Relaxed structures from a DFT study of interstitial Cu in Si2ON2 (Cmc21)

They can include metastable forms and reference structures, such as a clean host or a free molecule. Learned potentials proposed many of the starting structures, and made any amorphous part.

A periodic cell (CuN32O16Si32, charge +1), relaxed in r2SCAN:
81
Lattice="8.8846 -5.5009 0 -8.8846 -5.5009 0 0 -5.5009 -9.712" pbc="T T T"
Si -2.875 -12.861 -9.711
Si 7.33 -10.16 -9.71
Si -7.316 -10.131 -9.702
Si -1.564 -10.134 -9.701
Cu 4.444 -9.778 -9.684
Si -2.864 -7.392 -9.711
O -4.438 -12.48 -9.45
O 4.447 -12.461 -9.482
O -0.006 -15.269 -9.437
O 0.011 -9.772 -9.439
N -2.623 -14.46 -8.979
N 2.527 -14.405 -8.956
N -6.97 -11.663 -8.954
N -1.908 -11.666 -8.953
N 1.932 -11.66 -8.951
N 2.628 -8.956 -8.981
N -2.521 -8.906 -8.953
N 6.961 -11.662 -8.949
Si -1.561 -11.797 -7.27
Si 1.571 -11.807 -7.27
Si -6.006 -9.048 -7.274
Si -2.872 -9.05 -7.271
Si -1.563 -6.307 -7.269
Si 1.568 -6.294 -7.271
Si 2.877 -9.056 -7.239
Si 6.013 -9.058 -7.237
O 0.004 -12.138 -7.019
O -4.44 -9.38 -7.02
O 4.445 -9.386 -6.951
O 0.004 -6.636 -7.015
N -2.493 -13.042 -6.531
N 2.51 -13.036 -6.522
N -6.94 -10.285 -6.527
N -1.938 -10.288 -6.525
N 1.927 -10.287 -6.526
N 6.964 -10.288 -6.524
N -2.503 -7.537 -6.522
N 2.501 -7.537 -6.532
Si 2.874 -7.393 -4.851
Si 1.581 -4.641 -4.851
Si -1.575 -10.144 -4.85
Si 1.562 -10.14 -4.844
Si -6.007 -7.383 -4.848
Si -2.872 -7.386 -4.848
Si 6.019 -7.395 -4.85
Si -1.556 -4.641 -4.842
O -0.007 -9.807 -4.593
O -4.439 -7.052 -4.59
O 4.447 -7.067 -4.615
O 0.013 -4.308 -4.592
N -1.94 -11.656 -4.098
N 1.941 -11.652 -4.094
N -6.363 -8.905 -4.097
N -2.517 -8.908 -4.096
N 2.497 -8.902 -4.098
N 6.392 -8.905 -4.096
N -1.935 -6.154 -4.094
N 1.95 -6.152 -4.099
Si -2.849 -9.052 -2.426
Si 2.873 -9.053 -2.425
Si -7.313 -6.295 -2.422
Si -1.566 -6.298 -2.422
Si 1.57 -6.312 -2.432
Si 7.321 -6.314 -2.43
Si -2.869 -3.556 -2.423
Si 2.853 -3.547 -2.428
O 0.005 -12.137 -2.167
O 4.444 -9.384 -2.176
O 0.001 -6.64 -2.17
O -4.441 -9.419 -2.112
N -1.933 -10.297 -1.669
N 1.938 -10.287 -1.662
N -6.373 -7.537 -1.666
N -2.503 -7.542 -1.665
N 2.507 -7.539 -1.669
N 6.386 -7.544 -1.669
N -1.938 -4.792 -1.659
N 1.933 -4.792 -1.673
Si 2.872 -7.389 0.001
Si 1.561 -4.657 0
Si 2.884 -1.855 0

A periodic cell (CuN32O16Si32, charge +3), relaxed in r2SCAN:
81
Lattice="8.8846 -5.5009 0 -8.8846 -5.5009 0 0 -5.5009 -9.712" pbc="T T T"
Si 2.832 -7.458 -9.709
Si -2.887 -7.411 -9.705
O 0.036 -15.205 -9.505
O 4.43 -12.54 -9.453
O -0.009 -9.821 -9.451
O -4.47 -12.646 -9.407
Cu -0.364 -13.205 -9.204
N 1.798 -11.78 -8.989
N -6.969 -11.704 -8.956
N -1.85 -11.732 -8.979
N 6.959 -11.669 -8.953
N 2.476 -8.974 -8.958
N -2.53 -8.938 -8.954
N 2.534 -14.455 -8.948
N -2.328 -14.349 -8.934
Si 1.575 -11.855 -7.258
Si -6.001 -9.101 -7.265
Si -2.878 -9.053 -7.272
Si 2.88 -9.1 -7.294
Si 6.043 -9.062 -7.256
Si -1.557 -6.32 -7.266
Si 1.579 -6.348 -7.268
Si -1.604 -11.801 -7.223
O 4.472 -9.425 -7.162
O -0.022 -12.182 -7.046
O -4.433 -9.393 -6.997
O 0.005 -6.653 -7.027
N 2.486 -13.094 -6.52
N -2.533 -13.043 -6.515
N 1.977 -10.35 -6.529
N -6.928 -10.34 -6.523
N -1.946 -10.291 -6.525
N 6.965 -10.3 -6.521
N 2.507 -7.595 -6.531
N -2.494 -7.547 -6.526
Si 1.577 -10.196 -4.854
Si 2.856 -7.439 -4.85
Si 1.575 -4.687 -4.85
Si -1.573 -10.157 -4.844
Si -6.007 -7.441 -4.846
Si -2.869 -7.404 -4.85
Si 5.99 -7.411 -4.832
Si -1.553 -4.656 -4.841
O 0.006 -9.869 -4.625
O -4.441 -7.097 -4.61
O 4.421 -7.115 -4.574
O 0.013 -4.336 -4.599
N -1.965 -11.669 -4.097
N 1.943 -11.708 -4.1
N -6.375 -8.957 -4.096
N 2.49 -8.953 -4.103
N -2.487 -8.915 -4.094
N 6.401 -8.919 -4.093
N -1.933 -6.171 -4.098
N 1.912 -6.211 -4.097
Si -2.89 -9.078 -2.438
Si 2.877 -9.1 -2.438
Si -7.313 -6.352 -2.431
Si 1.559 -6.358 -2.422
Si -1.579 -6.323 -2.431
Si 7.309 -6.333 -2.432
Si -2.873 -3.574 -2.425
Si 2.866 -3.607 -2.422
O -0.007 -12.13 -2.167
O -4.446 -9.416 -2.157
O 4.447 -9.401 -2.181
O -0.018 -6.686 -2.095
N -1.954 -10.314 -1.673
N 1.972 -10.348 -1.673
N -6.401 -7.597 -1.667
N -2.529 -7.557 -1.682
N 2.48 -7.601 -1.668
N 6.392 -7.567 -1.659
N -1.955 -4.819 -1.665
N 1.94 -4.85 -1.67
Si -2.926 -7.397 -0.033
Si 2.882 -7.445 -0.007
Si -7.243 -4.691 -0.009
Si 1.54 -4.692 -0.01
Si 7.332 -4.697 -0.027
Si -1.567 -4.625 -0.012

A periodic cell (CuN32O16Si32, charge +3, atomic moments summing to 1.6 μB), relaxed in r2SCAN:
81
Lattice="8.8846 -5.5009 0 -8.8846 -5.5009 0 0 -5.5009 -9.712" pbc="T T T"
O 0.027 -15.181 -9.501
O -0.005 -9.812 -9.455
O -4.476 -12.605 -9.415
O 4.431 -12.541 -9.448
Cu -0.382 -13.194 -9.208
N 1.805 -11.763 -8.994
N -6.983 -11.691 -8.961
N -1.845 -11.724 -8.985
N 6.961 -11.66 -8.961
N 2.488 -8.96 -8.967
N -2.526 -8.929 -8.959
N 2.519 -14.437 -8.948
N -2.339 -14.333 -8.943
Si 1.575 -11.84 -7.266
Si -6.002 -9.086 -7.27
Si 2.879 -9.087 -7.3
Si 6.04 -9.05 -7.257
Si -2.878 -9.041 -7.278
Si -1.563 -6.307 -7.273
Si 1.57 -6.338 -7.274
Si -1.605 -11.789 -7.225
O 4.47 -9.407 -7.154
O -0.023 -12.185 -7.071
O -4.435 -9.387 -7.01
O -0.001 -6.639 -7.024
N 2.485 -13.08 -6.523
N -2.531 -13.033 -6.518
N -6.927 -10.329 -6.524
N -1.947 -10.281 -6.529
N 1.964 -10.334 -6.538
N 6.967 -10.286 -6.528
N 2.502 -7.582 -6.537
N -2.504 -7.534 -6.534
Si 1.573 -10.18 -4.864
Si -6.007 -7.429 -4.852
Si -2.87 -7.395 -4.861
Si 2.855 -7.428 -4.859
Si 1.571 -4.677 -4.852
Si -1.576 -10.147 -4.849
Si 5.988 -7.399 -4.837
Si -1.559 -4.645 -4.849
O 0.003 -9.864 -4.625
O -4.443 -7.095 -4.605
O 4.418 -7.104 -4.584
O 0.01 -4.333 -4.596
N -1.97 -11.656 -4.101
N 1.947 -11.691 -4.103
N -6.384 -8.941 -4.097
N -2.486 -8.902 -4.099
N 2.487 -8.941 -4.107
N 6.398 -8.907 -4.098
N -1.941 -6.159 -4.104
N 1.916 -6.199 -4.099
Si -2.885 -9.067 -2.441
Si 2.875 -9.089 -2.439
Si -7.318 -6.339 -2.43
Si -1.582 -6.309 -2.436
Si 1.558 -6.346 -2.425
Si 7.303 -6.323 -2.435
Si -2.875 -3.561 -2.429
Si 2.865 -3.591 -2.422
O -0.01 -12.123 -2.18
O -4.445 -9.4 -2.167
O 4.444 -9.398 -2.19
O -0.02 -6.677 -2.111
N -1.952 -10.302 -1.68
N 1.963 -10.333 -1.676
N -6.404 -7.582 -1.671
N 2.483 -7.588 -1.672
N 6.382 -7.554 -1.667
N -2.528 -7.545 -1.684
N -1.951 -4.805 -1.672
N 1.94 -4.837 -1.675
Si -2.939 -7.379 -0.04
Si 2.883 -7.431 -0.011
Si -7.253 -4.677 -0.009
Si 1.548 -4.674 -0.014
Si 7.323 -4.688 -0.033
Si -1.56 -4.613 -0.02
Si -2.886 -1.902 0
Si 2.827 -1.938 0.001

A periodic cell (CuN32O16Si32, charge -1), relaxed in r2SCAN:
81
Lattice="8.8846 -5.5009 0 -8.8846 -5.5009 0 0 -5.5009 -9.712" pbc="T T T"
O -0.007 -15.304 -9.491
O -4.461 -12.606 -9.5
O 4.453 -12.614 -9.501
O -0.005 -9.877 -9.487
N -2.496 -14.429 -8.976
N 2.472 -14.419 -8.971
N -6.954 -11.681 -8.975
N -1.993 -11.66 -8.953
N 6.945 -11.686 -8.977
N -2.489 -8.928 -8.978
N 2.478 -8.922 -8.974
N 1.991 -11.651 -8.948
Cu 0.01 -13.465 -8.419
Si -6.026 -9.063 -7.286
Si -2.863 -9.124 -7.305
Si 2.852 -9.118 -7.301
Si 6.014 -9.067 -7.289
Si -1.586 -6.344 -7.296
Si 1.573 -6.34 -7.294
Si -1.339 -11.95 -7.248
Si 1.334 -11.941 -7.244
O -4.454 -9.404 -7.088
O 4.44 -9.4 -7.08
O -0.006 -6.654 -7.064
N -1.941 -10.346 -6.574
N 1.931 -10.343 -6.57
N -2.507 -7.587 -6.554
N 2.494 -7.581 -6.551
N -2.488 -13.085 -6.528
N 2.482 -13.078 -6.526
N -6.94 -10.329 -6.545
N 6.926 -10.334 -6.547
O -0.006 -11.818 -6.183
Si -1.53 -10.194 -4.915
Si 1.526 -10.187 -4.91
Si -6.026 -7.415 -4.872
Si -2.873 -7.447 -4.879
Si 2.866 -7.442 -4.878
Si 6.019 -7.418 -4.874
Si -1.583 -4.681 -4.875
Si 1.571 -4.676 -4.872
O -4.444 -7.118 -4.617
O 4.438 -7.114 -4.623
O -0.006 -4.367 -4.631
O -0.003 -9.744 -4.527
N -1.965 -11.674 -4.105
N 1.961 -11.668 -4.103
N -2.501 -8.954 -4.133
N -6.403 -8.932 -4.111
N 2.494 -8.947 -4.128
N 6.389 -8.938 -4.114
N -1.954 -6.193 -4.121
N 1.948 -6.188 -4.118
Si -2.875 -9.079 -2.465
Si 2.867 -9.075 -2.461
Si -7.312 -6.321 -2.453
Si 7.304 -6.324 -2.454
Si -1.581 -6.333 -2.447
Si 1.571 -6.329 -2.445
Si -2.867 -3.581 -2.445
Si 2.857 -3.578 -2.443
O -0.003 -12.127 -2.192
O -4.451 -9.396 -2.205
O 4.441 -9.395 -2.199
O -0.004 -6.656 -2.203
N -1.964 -10.322 -1.688
N 1.953 -10.318 -1.686
N -6.406 -7.57 -1.688
N -2.502 -7.575 -1.689
N 2.492 -7.57 -1.686
N 6.4 -7.575 -1.69
N -1.949 -4.824 -1.69
N 1.939 -4.82 -1.688
Si -2.877 -7.397 -0.007
Si 2.867 -7.392 -0.005
Si -7.29 -4.679 -0.025
Si -1.586 -4.692 -0.003
Si 1.577 -4.686 -0.001
Si 7.275 -4.683 -0.027
Si -2.862 -1.935 -0.02
Si 2.854 -1.93 -0.018

A periodic cell (CuN32O16Si32, charge -3), relaxed in r2SCAN:
81
Lattice="8.8846 -5.5009 0 -8.8846 -5.5009 0 0 -5.5009 -9.712" pbc="T T T"
Si 1.282 -15.557 -9.659
Si -2.88 -12.985 -9.71
Si 2.878 -12.89 -9.693
Si 1.569 -10.119 -9.686
Si 7.474 -10.145 -9.68
Si -2.829 -7.488 -9.696
Si -1.579 -10.291 -9.609
O 4.47 -12.622 -9.487
O -4.44 -12.54 -9.476
O -0.009 -9.843 -9.449
N 2.423 -14.363 -8.953
N -1.783 -11.883 -8.985
N -7.004 -11.644 -8.991
N 6.245 -9.032 -8.989
N -1.873 -6.259 -8.972
N 2.003 -11.607 -8.92
N -2.536 -9.02 -8.933
N 2.495 -8.865 -8.95
Cu -0.068 -14.823 -7.846
Si -1.021 -12.728 -7.556
Si 6.004 -9.123 -7.285
Si -6.075 -9.002 -7.297
Si 2.875 -8.961 -7.27
Si -1.574 -6.377 -7.294
Si 1.472 -6.236 -7.332
Si 1.638 -11.693 -7.234
Si -2.904 -9.141 -7.231
O -4.529 -9.342 -7.072
O 4.425 -9.333 -7.005
O 0.068 -11.708 -6.861
O -0.022 -6.762 -6.913
N -2.419 -13.155 -6.526
N 2.491 -12.992 -6.502
N 6.884 -10.39 -6.504
N -2.102 -10.318 -6.46
N -7.018 -10.236 -6.517
N 2.045 -10.212 -6.471
N -2.566 -7.561 -6.528
N 2.497 -7.448 -6.54
Si -1.605 -10.208 -4.916
Si 2.889 -7.367 -4.862
Si 6.072 -7.422 -4.895
Si 1.555 -10.101 -4.829
Si -2.883 -7.481 -4.842
Si -6.04 -7.374 -4.83
Si -1.628 -4.721 -4.838
Si 1.54 -4.641 -4.841
O 4.477 -7.109 -4.654
O -0.018 -9.824 -4.609
O -4.46 -7.138 -4.564
O -0.045 -4.408 -4.591
N -1.914 -11.719 -4.081
N 1.961 -11.613 -4.077
N -2.493 -8.96 -4.056
N 6.39 -8.957 -4.083
N -6.484 -8.87 -4.084
N 2.472 -8.853 -4.066
N -1.99 -6.216 -4.068
N 1.99 -6.12 -4.077
Si -2.902 -9.156 -2.408
Si 2.869 -9.054 -2.386
Si -1.606 -6.386 -2.397
Si 1.566 -6.303 -2.415
Si 7.287 -6.329 -2.402
Si -7.297 -6.24 -2.391
Si -2.834 -3.615 -2.402
Si 2.814 -3.536 -2.423
O 0.008 -12.067 -2.168
O -4.514 -9.388 -2.24
O 4.459 -9.337 -2.204
O -0.006 -6.642 -2.23
N -2.53 -7.635 -1.674
N -6.413 -7.54 -1.669
N 2.504 -7.517 -1.654
N 1.902 -4.782 -1.657
N -2.169 -10.451 -1.604
N 2.073 -10.323 -1.605
N 6.473 -7.649 -1.644
N -1.982 -4.895 -1.61
O -0.076 -9.47 -0.772
Si 2.859 -1.84 -0.005

A periodic cell (CuN32O16Si32, charge -2, atomic moments summing to 0.4 μB), relaxed in r2SCAN:
81
Lattice="8.8846 -5.5009 0 -8.8846 -5.5009 0 0 -5.5009 -9.712" pbc="T T T"
O -0.004 -9.781 -9.597
O -0.006 -15.377 -9.525
O -4.446 -12.617 -9.507
O 4.438 -12.621 -9.505
N -2.497 -14.438 -8.981
N 2.483 -14.434 -8.98
N -6.935 -11.691 -8.974
N -1.944 -11.673 -8.973
N 1.939 -11.669 -8.973
N 6.926 -11.694 -8.975
N -2.498 -8.943 -8.974
N 2.489 -8.939 -8.973
Cu 0.001 -13.616 -8.283
Si -2.856 -9.128 -7.294
Si 2.846 -9.125 -7.293
Si -6.04 -9.026 -7.286
Si 6.029 -9.028 -7.287
Si -1.591 -6.335 -7.298
Si 1.581 -6.332 -7.297
Si -1.183 -11.899 -7.241
Si 1.174 -11.894 -7.24
O -4.458 -9.368 -7.072
O 4.446 -9.368 -7.07
O -0.005 -6.632 -7.078
N -1.912 -10.327 -6.56
N 1.901 -10.325 -6.558
N -2.498 -7.581 -6.555
N 2.489 -7.578 -6.555
N -2.452 -13.045 -6.547
N 2.443 -13.042 -6.547
N -6.928 -10.324 -6.549
N 6.916 -10.327 -6.549
O -0.007 -11.924 -5.921
Si -1.512 -10.207 -4.907
Si 1.507 -10.202 -4.905
Si -2.875 -7.451 -4.885
Si -6.041 -7.405 -4.901
Si 2.867 -7.448 -4.885
Si 6.032 -7.406 -4.901
Si -1.586 -4.677 -4.88
Si 1.575 -4.675 -4.88
O -4.449 -7.134 -4.646
O 4.441 -7.131 -4.646
O -0.006 -4.39 -4.633
O -0.004 -9.73 -4.474
N -2.008 -11.658 -4.084
N 2.001 -11.655 -4.084
N -6.413 -8.922 -4.12
N -2.491 -8.95 -4.133
N 2.483 -8.945 -4.131
N 6.401 -8.925 -4.119
N -1.969 -6.187 -4.126
N 1.96 -6.185 -4.125
Si -2.871 -9.078 -2.471
Si 2.862 -9.076 -2.469
Si -7.304 -6.323 -2.453
Si -1.586 -6.331 -2.453
Si 1.577 -6.328 -2.453
Si 7.296 -6.325 -2.453
Si -2.865 -3.577 -2.453
Si 2.856 -3.575 -2.454
O -0.004 -12.121 -2.212
O -4.45 -9.388 -2.222
O 4.44 -9.388 -2.219
O -0.005 -6.645 -2.231
N -1.976 -10.327 -1.685
N 1.964 -10.324 -1.685
N -6.409 -7.576 -1.682
N -2.494 -7.579 -1.693
N 2.485 -7.575 -1.693
N 6.401 -7.579 -1.682
N -1.966 -4.828 -1.699
N 1.956 -4.825 -1.699
Si -2.851 -7.393 -0.003
Si 2.842 -7.39 -0.003
Si -7.279 -4.692 -0.027
Si -1.573 -4.696 -0.008
Si 1.565 -4.693 -0.008
Si 7.268 -4.694 -0.027
Si -2.876 -1.95 -0.013
Si 2.868 -1.947 -0.013

A periodic cell (CuN32O16Si32, atomic moments summing to 0.5 μB), relaxed in r2SCAN:
81
Lattice="8.8846 -5.5009 0 -8.8846 -5.5009 0 0 -5.5009 -9.712" pbc="T T T"
Cu 0.001 -12.876 -9.707
Si -7.303 -10.19 -9.709
Si 7.307 -10.19 -9.708
O -4.4 -12.602 -9.471
O 4.405 -12.602 -9.471
O 0.003 -9.796 -9.451
O 0.003 -15.52 -9.362
N -2.511 -14.453 -8.959
N 2.516 -14.453 -8.959
N -6.886 -11.692 -8.957
N 6.891 -11.691 -8.958
N -2.521 -8.94 -8.962
N 2.527 -8.94 -8.963
N -1.921 -11.674 -8.944
N 1.927 -11.674 -8.943
Si -1.571 -11.82 -7.257
Si 1.576 -11.82 -7.256
Si -6.014 -9.083 -7.283
Si -2.877 -9.076 -7.283
Si 2.882 -9.076 -7.284
Si 6.019 -9.083 -7.283
Si -1.574 -6.332 -7.298
Si 1.579 -6.333 -7.298
O 0.002 -6.664 -7.072
O 0.002 -12.108 -6.962
O -4.445 -9.4 -7.017
O 4.449 -9.4 -7.017
N -2.486 -13.074 -6.528
N 2.491 -13.075 -6.528
N -6.944 -10.322 -6.54
N -1.953 -10.312 -6.522
N 1.958 -10.312 -6.523
N 6.949 -10.321 -6.539
N -2.497 -7.569 -6.533
N 2.502 -7.569 -6.532
Si -1.57 -10.166 -4.852
Si 1.575 -10.167 -4.852
Si -6.025 -7.423 -4.854
Si -2.881 -7.423 -4.865
Si 2.887 -7.423 -4.865
Si 6.03 -7.423 -4.854
Si -1.572 -4.674 -4.867
Si 1.577 -4.674 -4.868
O 0.003 -9.839 -4.611
O -4.453 -7.105 -4.619
O 4.458 -7.104 -4.618
O 0.003 -4.367 -4.615
N -1.937 -11.679 -4.098
N 1.942 -11.679 -4.097
N -6.398 -8.93 -4.101
N -2.5 -8.93 -4.104
N 2.505 -8.93 -4.105
N 6.403 -8.93 -4.1
N -1.982 -6.169 -4.115
N 1.987 -6.169 -4.115
Si -1.587 -6.325 -2.456
Si 1.592 -6.326 -2.455
Si -2.873 -9.083 -2.435
Si 2.878 -9.083 -2.435
Si -7.31 -6.332 -2.423
Si 7.314 -6.332 -2.423
Si -2.865 -3.581 -2.432
Si 2.87 -3.581 -2.432
O 0.002 -6.665 -2.341
O 0.002 -12.166 -2.175
O -4.444 -9.426 -2.19
O 4.449 -9.425 -2.189
N -1.933 -10.314 -1.674
N 1.938 -10.315 -1.675
N -6.371 -7.57 -1.673
N -2.525 -7.557 -1.703
N 2.53 -7.557 -1.702
N 6.376 -7.57 -1.673
N -1.928 -4.82 -1.674
N 1.933 -4.82 -1.675
Si -2.828 -7.439 -0.013
Si 2.832 -7.438 -0.012
Si -1.565 -4.652 -0.003
Si 1.57 -4.652 -0.003
Si -2.907 -1.925 -0.003
Si 2.913 -1.925 -0.002

A periodic cell (CuN32O16Si32, charge -5), relaxed in r2SCAN:
81
Lattice="8.8846 -5.5009 0 -8.8846 -5.5009 0 0 -5.5009 -9.712" pbc="T T T"
Si -2.975 -12.952 -9.699
Si 1.56 -10.197 -9.677
Si -2.799 -7.401 -9.681
Si 2.791 -7.377 -9.698
Si 1.457 -15.496 -9.628
O 4.534 -12.395 -9.559
Si -1.621 -10.242 -9.578
Si -1.332 -15.521 -9.537
O -4.526 -12.481 -9.49
O -0.021 -9.884 -9.425
N -6.028 -8.962 -9.205
N -1.899 -11.823 -8.967
N -7.062 -11.676 -8.969
N 1.984 -11.703 -8.978
N 6.093 -9.006 -9.028
N 2.483 -8.926 -8.957
N -2.559 -8.95 -8.916
N -1.83 -6.208 -8.933
Cu 0.173 -14.42 -8.029
Si -1.104 -12.656 -7.566
Si -6.33 -9.001 -7.434
Si 1.475 -11.96 -7.299
Si 2.842 -9.096 -7.27
Si 5.998 -9.121 -7.303
Si -1.59 -6.342 -7.254
Si 1.512 -6.291 -7.282
Si -3.054 -9.093 -7.215
O -4.649 -9.23 -7.095
O 4.413 -9.361 -6.985
O -0.031 -6.685 -6.887
O -0.068 -11.618 -6.803
N -2.448 -13.151 -6.517
N 2.52 -13.014 -6.456
N 2.003 -10.362 -6.536
N 6.821 -10.385 -6.457
N 2.442 -7.583 -6.533
N -2.583 -7.532 -6.493
N -6.817 -10.412 -6.435
N -2.245 -10.271 -6.428
Si -1.64 -10.181 -4.923
Si 1.54 -10.196 -4.898
Si 2.861 -7.446 -4.871
Si 6.06 -7.406 -4.884
Si -6.008 -7.421 -4.826
Si -2.872 -7.448 -4.804
Si -1.592 -4.692 -4.837
Si 1.604 -4.702 -4.847
O -0.03 -9.854 -4.647
O 4.45 -7.16 -4.649
O 0.006 -4.407 -4.64
O -4.443 -7.136 -4.464
N -1.968 -11.675 -4.059
N 1.943 -11.68 -4.084
N -6.437 -8.929 -4.065
N 2.469 -8.948 -4.105
N 6.467 -8.911 -4.063
N 1.953 -6.203 -4.071
N -2.453 -8.917 -4.012
N -1.964 -6.178 -4.038
Si -2.879 -9.125 -2.365
Si 2.897 -9.103 -2.423
Si -1.605 -6.351 -2.363
Si -7.295 -6.27 -2.402
Si 1.566 -6.347 -2.414
Si 7.293 -6.266 -2.38
Si -2.798 -3.568 -2.396
Si 2.822 -3.573 -2.405
O 4.501 -9.344 -2.282
O 0.005 -12.07 -2.194
O -4.495 -9.39 -2.203
O -0.013 -6.655 -2.175
N -6.457 -7.589 -1.654
N -2.567 -7.575 -1.655
N 2.558 -7.54 -1.729
N 1.903 -4.825 -1.658
N -2.091 -10.378 -1.563
N 2.13 -10.378 -1.635
N 6.486 -7.6 -1.632
N -1.96 -4.846 -1.592
O 0.037 -9.485 -0.733
Si 2.995 -7.399 -0.059

A periodic cell (CuN32O16Si32, charge -4, atomic moments summing to 0.5 μB), relaxed in r2SCAN:
81
Lattice="8.8846 -5.5009 0 -8.8846 -5.5009 0 0 -5.5009 -9.712" pbc="T T T"
Si 1.561 -10.155 -9.674
Si -2.816 -7.451 -9.698
Si 2.83 -7.365 -9.704
Si 1.353 -15.536 -9.593
Si -1.604 -10.272 -9.6
Si 7.467 -10.101 -9.632
O -4.484 -12.491 -9.491
O 4.51 -12.478 -9.522
O -0.019 -9.859 -9.43
N 2.671 -14.421 -9.07
N -1.839 -11.861 -8.991
N -7.024 -11.677 -8.973
N 6.124 -9.025 -9.043
N -1.843 -6.249 -8.969
N 1.987 -11.657 -8.929
N -2.565 -8.994 -8.938
N 2.501 -8.905 -8.945
Cu -0.011 -14.665 -7.948
Si -1.06 -12.699 -7.575
Si 6.034 -9.112 -7.313
Si -6.188 -9.024 -7.341
Si 2.888 -9.012 -7.262
Si -1.563 -6.343 -7.289
Si 1.502 -6.251 -7.302
Si 1.593 -11.746 -7.244
Si -2.967 -9.103 -7.229
O 4.445 -9.329 -6.995
O -4.577 -9.213 -7.05
O 0.014 -11.649 -6.892
O -0.015 -6.711 -6.892
N -2.432 -13.135 -6.527
N 2.426 -13.021 -6.482
N 6.846 -10.389 -6.482
N -2.168 -10.291 -6.461
N 2.062 -10.272 -6.475
N -2.545 -7.54 -6.524
N 2.47 -7.52 -6.523
N -6.824 -10.369 -6.43
Si -1.626 -10.193 -4.932
Si 2.876 -7.406 -4.854
Si 6.066 -7.415 -4.895
Si 1.554 -10.138 -4.838
Si -2.88 -7.459 -4.844
Si -6.048 -7.403 -4.833
Si -1.608 -4.71 -4.846
Si 1.584 -4.687 -4.829
O -0.024 -9.838 -4.646
O -4.466 -7.138 -4.574
O 4.466 -7.139 -4.64
O -0.013 -4.427 -4.634
N -1.939 -11.695 -4.082
N 1.952 -11.643 -4.069
N -6.475 -8.897 -4.065
N -2.484 -8.937 -4.05
N 2.468 -8.896 -4.062
N 6.434 -8.935 -4.079
N -1.986 -6.196 -4.058
N 1.976 -6.17 -4.05
Si -2.903 -9.138 -2.403
Si 2.879 -9.082 -2.381
Si -1.61 -6.37 -2.388
Si -7.3 -6.253 -2.381
Si 1.562 -6.334 -2.398
Si 7.287 -6.299 -2.402
Si -2.817 -3.593 -2.407
Si 2.808 -3.556 -2.408
O 0.001 -12.069 -2.185
O -4.513 -9.389 -2.231
O 4.479 -9.34 -2.234
O -0.015 -6.658 -2.199
N -6.442 -7.57 -1.653
N -2.56 -7.604 -1.682
N 2.525 -7.532 -1.667
N -2.144 -10.416 -1.601
N 2.097 -10.352 -1.6
N 6.474 -7.625 -1.648
N -1.967 -4.87 -1.61
N 1.9 -4.809 -1.645
O -0.035 -9.518 -0.737
Si -2.936 -7.466 -0.01
Si 2.947 -7.391 -0.004

A periodic cell (CuN32O16Si32, charge +2, atomic moments summing to 0.9 μB), relaxed in r2SCAN:
81
Lattice="8.8846 -5.5009 0 -8.8846 -5.5009 0 0 -5.5009 -9.712" pbc="T T T"
Si -2.886 -7.409 -9.71
O 0.033 -15.191 -9.488
O -0.005 -9.826 -9.451
O -4.476 -12.619 -9.407
O 4.429 -12.545 -9.44
Cu -0.347 -13.196 -9.218
N 1.789 -11.789 -8.99
N -6.982 -11.71 -8.959
N -1.839 -11.734 -8.978
N 6.961 -11.668 -8.952
N 2.495 -8.981 -8.962
N -2.528 -8.935 -8.952
N 2.529 -14.459 -8.948
N -2.333 -14.343 -8.943
Si 1.579 -11.855 -7.251
Si -6.004 -9.108 -7.261
Si -2.88 -9.051 -7.267
Si 2.881 -9.1 -7.292
Si 6.043 -9.062 -7.253
Si 1.573 -6.354 -7.268
Si -1.56 -6.318 -7.261
Si -1.601 -11.797 -7.212
O 4.475 -9.426 -7.154
O -0.021 -12.203 -7.056
O -4.435 -9.416 -7.012
O 0.001 -6.669 -7.028
N 2.496 -13.095 -6.524
N -2.533 -13.043 -6.514
N -6.943 -10.343 -6.524
N -1.936 -10.287 -6.524
N 1.964 -10.348 -6.534
N 6.977 -10.292 -6.525
N 2.514 -7.595 -6.534
N -2.511 -7.542 -6.529
Si 1.58 -10.193 -4.852
Si -2.874 -7.401 -4.851
Si 2.857 -7.441 -4.851
Si -1.567 -10.151 -4.838
Si -6.009 -7.441 -4.843
Si 5.99 -7.405 -4.826
Si -1.554 -4.651 -4.839
Si 1.574 -4.687 -4.845
O 0.009 -9.851 -4.623
O -4.443 -7.085 -4.601
O 4.422 -7.09 -4.585
O 0.012 -4.324 -4.591
N -1.952 -11.666 -4.098
N 1.929 -11.71 -4.104
N -6.362 -8.961 -4.099
N 2.511 -8.959 -4.106
N -2.496 -8.913 -4.096
N 6.384 -8.92 -4.097
N -1.927 -6.17 -4.1
N 1.9 -6.217 -4.101
Si -2.888 -9.079 -2.439
Si 2.879 -9.106 -2.44
Si -7.317 -6.356 -2.433
Si 1.561 -6.361 -2.428
Si -1.577 -6.319 -2.434
Si 7.31 -6.332 -2.432
Si -2.878 -3.57 -2.428
Si 2.867 -3.607 -2.425
O -0.008 -12.145 -2.16
O 4.447 -9.414 -2.165
O -4.444 -9.418 -2.147
O -0.018 -6.697 -2.084
N -1.94 -10.307 -1.674
N 1.959 -10.349 -1.675
N -6.397 -7.598 -1.669
N -2.526 -7.556 -1.675
N 2.485 -7.605 -1.669
N 6.376 -7.561 -1.664
N 1.936 -4.854 -1.672
N -1.946 -4.814 -1.669
Si 2.884 -7.453 -0.011
Si -2.939 -7.391 -0.034
Si -7.247 -4.698 -0.011
Si 1.55 -4.691 -0.013
Si 7.331 -4.702 -0.028
Si -1.564 -4.62 -0.017
Si 2.826 -1.96 0
